Monoclinic Hf2VTiSi4 from first principles

This crystal was derived from Hf2ZrTiSi4 (Pm; itself made from TiSi by substitution) by replacing Zr by V.

PBEsol: plane-wave DFT, gave the structure
SevenNet-0: machine-learned potential, relaxed for itself

Computing times, on virtual CPUs of a shared Intel Xeon (Granite Rapids) server
Method | k-points | One run
PBEsol | 7×9×5 | 3.3 min on 1 CPU
r2SCAN+SOC | 7×9×5 | 11 min on 2 CPUs
SevenNet-0 | n/a | under 1 s on 1 CPU
One run is the wall time to compute the 8-atom cell from scratch, at fixed geometry with those k-points, plus any analysis of its bands, orbitals and charges, which differs between methods.

The density of states is a broadened average over interpolated bands, and can be 20% or more from the value at the Fermi level itself.

Method | Formation energy (eV/atom) | Volume per atom (Å³) | Bulk modulus (GPa) | Density of states at E_F (states/eV per atom)
PBEsol | −0.716 | 15.29 | n/a | 0.49
SevenNet-0 | −0.676 | 15.80 | 148 | n/a

It has no band gap in PBEsol, and the states at the Fermi level are mainly V d, Hf d and Ti d.

At 0 K, SevenNet-0 finds no imaginary vibration in a supercell of 64 atoms.

The crystal is monoclinic (Pm). Its primitive cell in JSON:
{"lattice_angstrom": [[0.0, 0.0012, 5.0553], [-3.6791, 0.0, 0.0], [0.0, -6.5788, -0.07]], "species": ["Si", "Si", "Si", "Si", "Ti", "V", "Hf", "Hf"], "fractional": [[0.8645, 0.5, 0.5452], [0.1506, 0.0, 0.4626], [0.3526, 0.0, 0.9495], [0.6329, 0.5, 0.0404], [0.1234, 0.5, 0.1757], [0.3779, 0.5, 0.6768], [0.6301, 0.0, 0.3251], [0.868, 0.0, 0.8248]]}